Relaxed structures: LiMo3S6

In LiMo3S6, every Mo atom was replaced by Ti, Ru or W. Each began in the structure of LiMo3S6, and the atoms and the lattice relaxed within its symmetry.

LiTi3S6 (P-3m1), held on the lattice of LiMo3S6, relaxed in PBE+D3(BJ) (VASP):
{"group": "P-3m1", "cell": {"a": 3.202, "c": 17.876}, "sites": [["Li", "1b", 0, 0, 0.5], ["S", "2d", "1/3", "2/3", 0.0839], ["S", "2d", "1/3", "2/3", 0.4092], ["S", "2d", "1/3", "2/3", 0.7604], ["Ti", "1a", 0, 0, 0], ["Ti", "2c", 0, 0, 0.3218]]}
